Monoclinic CrTiN2 from first principles

This crystal was derived from CrWN2 (R3m) by replacing W by Ti.

How was it computed?
PBEsol: plane-wave DFT (VASP), gave the structure
MACE-MPA-0: machine-learned potential, relaxed for itself
r2SCAN: meta-GGA DFT (GPAW), at the PBEsol geometry
OFR2: meta-GGA DFT (VASP), at the PBEsol geometry

Computing times, on virtual CPUs of a shared Intel Xeon server
Method | k-points | One run
PBEsol (VASP) | 13×8×7 | not given
r2SCAN (GPAW) | 13×8×7 | 18 min on 8 CPUs
OFR2 (VASP) | 13×8×7 | not given
HSE06 (VASP) | 7×5×4 | not given
MACE-MPA-0 | n/a | under 1 s on 1 CPU
PBEsol+DMFT (w2dynamics) | 16×16×8 | not given
One run is the wall time to compute the 8-atom cell from scratch, at fixed geometry with those k-points, plus any analysis of its bands, orbitals and charges, which differs between methods. DMFT's k-points and times are for primitive cells, which can have fewer atoms, and one run covers its bands and all the iterations of its loop.

The relaxed crystal lies within 0.1 Å of the higher symmetry R3m. In a test of crystals so near a higher symmetry, about one in twenty had stopped over 1 meV per atom short of its minimum. OFR2 is an orbital-free form of r2SCAN, made for metals, which takes the density's Laplacian in place of the kinetic energy density. The density of states is a broadened average over interpolated bands, and can be 20% or more from the value at the Fermi level itself. Bulk CrTiN2 was computed with one antiparallel order, which can lower its symmetry. At its relaxed geometry under PBEsol, the parallel order ends about 65 meV per magnetic atom higher, and no other order was tried.

Where are the atoms?
The crystal is monoclinic (Cm). Its 8-atom cell in JSON:
{"lattice_angstrom": [[-2.8932, 0.0, 0.0], [0.0, -4.9072, -0.0126], [0.0, -1.6223, 4.9841]], "species": ["N", "N", "N", "N", "Cr", "Cr", "Ti", "Ti"], "fractional": [[0.5, 0.9149, 0.7611], [0.5, 0.0864, 0.2335], [0.0, 0.4149, 0.7611], [0.0, 0.5864, 0.2335], [0.0, 0.999, 0.0116], [0.5, 0.499, 0.0116], [0.0, 0.1662, 0.4943], [0.5, 0.6662, 0.4943]]}

What is known of its stability?
At 0 K, MACE-MPA-0 finds a vibration that is very soft or unstable.

What does the calculation predict?
Property | Method and value
Formation energy (eV/atom) | PBEsol gives −1.199, MACE-MPA-0 gives −1.002
Volume per atom (Å³) | PBEsol gives 8.85, MACE-MPA-0 gives 8.89
Density of states within 0.4 eV of E_F (states/eV per atom) | PBEsol gives 0.50, r2SCAN gives 0.26, OFR2 gives 0.37

It has no band gap in PBEsol, and the states at the Fermi level are mainly Cr d and Ti d. Dynamical mean-field theory (PBEsol+DMFT in w2dynamics; U = 5.7 eV and J = 0.7 eV on Cr d; U = 4.6 eV and J = 0.57 eV on Ti d; a static U of 6 eV on N p) describes the paramagnet at 600 K. Such results depend on U and J, and some true Mott insulators stay metals. The paramagnet is a bad metal, in which d electrons of Cr scatter too strongly to form quasiparticles, so it has no mass enhancement. It has unscreened d moments of up to 1.9 μB.